Crystal record: Cs2NiBi2 (Cmcm)

This crystal was modelled from Cs2PdBi2 (Cmcm) by replacing Pd by Ni.

The geometry is from HSE06 (VASP, 450 eV cutoff) under symmetry constraints. Single-point runs followed with revTPSS (VASP). Values from r2SCAN (VASP) and the machine-learned potential PET-OMat-S follow a separate relaxation.

Computing times, on virtual CPUs of a shared AMD EPYC server
Method | k-points | One run
HSE06 (VASP) | 2×2×2 | not given
r2SCAN (VASP) | 4×4×4 | not given
revTPSS (VASP) | 4×4×4 | not given
TASK (GPAW) | 4×4×4 | 20 min on 8 CPUs
r2SCANh (VASP) | 2×2×2 | not given
PET-OMat-S | n/a | under 1 s on 1 CPU
One run is the wall time to compute the 10-atom cell from scratch, at fixed geometry with those k-points, plus any analysis of its bands, orbitals and charges, which differs between methods. Semilocal runs correct the energies, forces and stresses of HSE06 (VASP) for a coarse k-mesh, and a single run's time leaves them out.

The properties listed below are for a state with no moment on Ni. Spin-orbit coupling is left out of the properties listed below, though the crystal holds Bi. The HSE06 k-mesh is coarse, which can put its gap about 0.1 eV off.

{"space_group": "Cmcm (No. 63)", "abc_angstrom": [7.974, 14.864, 6.799], "angles": [90, 90, 90], "sites": [["Ni", "4a", 0, 0, 0], ["Cs", "4c", 0, 0.1963, 0.75], ["Cs", "4c", 0, 0.3865, 0.25], ["Bi", "8g", 0.1841, 0.0908, 0.25]]}

Band gap (eV): HSE06 gives 0.96, r2SCAN gives 0.33, revTPSS gives 0.19
Formation energy (eV/atom): HSE06 gives −0.346, r2SCAN gives −0.334, PET-OMat-S gives −0.205
Volume per atom (Å³): HSE06 gives 40.29, r2SCAN gives 39.87, PET-OMat-S gives 41.43
Bulk modulus (GPa): PET-OMat-S gives 12
Harmonic-mean electron mass (m_e): r2SCAN gives 0.320

In HSE06 the gap is indirect. Local-orbital PBEsol in the program SIESTA disagrees on the volume per atom, giving 36.58 Å³.

At 0 K, PET-OMat-S finds no imaginary vibration in a supercell of 80 atoms.